Relaxed structures: TaWSe3Te

Biaxial strain was applied to TaWSe3Te in the (0001) plane. Positive strain is tensile. Indices refer to the conventional cell of the ordered crystal (P3m1). The atoms and the rest of the lattice relaxed, so that the only stress is the imposed one.

TaWSe3Te (P3m1), relaxed in r2SCAN+rVV10 (our DFT code):
{"group": "P3m1", "cell": {"a": 3.43, "c": 13.348}, "sites": [["Se", "1a", 0, 0, 0.6227], ["Se", "1a", 0, 0, 0.8656], ["Se", "1b", "1/3", "2/3", 0.3856], ["Ta", "1a", 0, 0, 0.2635], ["Te", "1b", "1/3", "2/3", 0.1185], ["W", "1b", "1/3", "2/3", 0.7441]]}

TaWSe3Te (P3m1), relaxed in rev-vdW-DF2 (CP2K):
{"group": "P3m1", "cell": {"a": 3.449, "c": 13.411}, "sites": [["Se", "1a", 0, 0, 0.6214], ["Se", "1a", 0, 0, 0.8663], ["Se", "1b", "1/3", "2/3", 0.3869], ["Ta", "1a", 0, 0, 0.2641], ["Te", "1b", "1/3", "2/3", 0.1174], ["W", "1b", "1/3", "2/3", 0.7438]]}

TaWSe3Te (P3m1), -1.5% biaxial strain in the (0001) plane, relaxed in r2SCAN+rVV10 (our DFT code):
{"group": "P3m1", "cell": {"a": 3.378, "c": 13.421}, "sites": [["Se", "1a", 0, 0, 0.6218], ["Se", "1a", 0, 0, 0.8659], ["Se", "1b", "1/3", "2/3", 0.3868], ["Ta", "1a", 0, 0, 0.2638], ["Te", "1b", "1/3", "2/3", 0.118], ["W", "1b", "1/3", "2/3", 0.7438]]}

TaWSe3Te (P3m1), -1.5% biaxial strain in the (0001) plane, relaxed in rVV10 (our DFT code):
{"group": "P3m1", "cell": {"a": 3.428, "c": 13.495}, "sites": [["Se", "1a", 0, 0, 0.6203], ["Se", "1a", 0, 0, 0.8677], ["Se", "1b", "1/3", "2/3", 0.3885], ["Ta", "1a", 0, 0, 0.2637], ["Te", "1b", "1/3", "2/3", 0.1158], ["W", "1b", "1/3", "2/3", 0.7439]]}

TaWSe3Te (P3m1), +1.5% biaxial strain in the (0001) plane, relaxed in r2SCAN+rVV10 (our DFT code):
{"group": "P3m1", "cell": {"a": 3.481, "c": 13.28}, "sites": [["Se", "1a", 0, 0, 0.6235], ["Se", "1a", 0, 0, 0.8653], ["Se", "1b", "1/3", "2/3", 0.3845], ["Ta", "1a", 0, 0, 0.2633], ["Te", "1b", "1/3", "2/3", 0.1189], ["W", "1b", "1/3", "2/3", 0.7444]]}

TaWSe3Te (P3m1), +1.5% biaxial strain in the (0001) plane, relaxed in rVV10 (our DFT code):
{"group": "P3m1", "cell": {"a": 3.533, "c": 13.315}, "sites": [["Se", "1a", 0, 0, 0.6217], ["Se", "1a", 0, 0, 0.8673], ["Se", "1b", "1/3", "2/3", 0.3865], ["Ta", "1a", 0, 0, 0.2632], ["Te", "1b", "1/3", "2/3", 0.1168], ["W", "1b", "1/3", "2/3", 0.7444]]}

TaWSe3Te (P3m1), +3% biaxial strain in the (0001) plane, relaxed in r2SCAN+rVV10 (our DFT code):
{"group": "P3m1", "cell": {"a": 3.533, "c": 13.208}, "sites": [["Se", "1a", 0, 0, 0.6241], ["Se", "1a", 0, 0, 0.865], ["Se", "1b", "1/3", "2/3", 0.3837], ["Ta", "1a", 0, 0, 0.2632], ["Te", "1b", "1/3", "2/3", 0.1194], ["W", "1b", "1/3", "2/3", 0.7445]]}

TaWSe3Te (P3m1), +3% biaxial strain in the (0001) plane, relaxed in rVV10 (our DFT code):
{"group": "P3m1", "cell": {"a": 3.585, "c": 13.231}, "sites": [["Se", "1a", 0, 0, 0.6222], ["Se", "1a", 0, 0, 0.8671], ["Se", "1b", "1/3", "2/3", 0.3857], ["Ta", "1a", 0, 0, 0.2632], ["Te", "1b", "1/3", "2/3", 0.1172], ["W", "1b", "1/3", "2/3", 0.7446]]}

TaWSe3Te (P3m1), +3% biaxial strain in the (0001) plane, relaxed in rev-vdW-DF2 (CP2K):
{"group": "P3m1", "cell": {"a": 3.553, "c": 13.25}, "sites": [["Se", "1a", 0, 0, 0.6228], ["Se", "1a", 0, 0, 0.8659], ["Se", "1b", "1/3", "2/3", 0.3851], ["Ta", "1a", 0, 0, 0.2638], ["Te", "1b", "1/3", "2/3", 0.1182], ["W", "1b", "1/3", "2/3", 0.7443]]}

TaWSe3Te (P3m1), +3% biaxial strain in the (0001) plane, other dimensions held, relaxed in r2SCAN+rVV10 (our DFT code):
{"group": "P3m1", "cell": {"a": 3.533, "c": 13.349}, "sites": [["Se", "1a", 0, 0, 0.6252], ["Se", "1a", 0, 0, 0.8636], ["Se", "1b", "1/3", "2/3", 0.3826], ["Ta", "1a", 0, 0, 0.2633], ["Te", "1b", "1/3", "2/3", 0.1209], ["W", "1b", "1/3", "2/3", 0.7444]]}

TaWSe3Te (P3m1), +3% biaxial strain in the (0001) plane, other dimensions held, relaxed in rVV10 (our DFT code):
{"group": "P3m1", "cell": {"a": 3.585, "c": 13.402}, "sites": [["Se", "1a", 0, 0, 0.6235], ["Se", "1a", 0, 0, 0.8655], ["Se", "1b", "1/3", "2/3", 0.3844], ["Ta", "1a", 0, 0, 0.2633], ["Te", "1b", "1/3", "2/3", 0.1189], ["W", "1b", "1/3", "2/3", 0.7444]]}
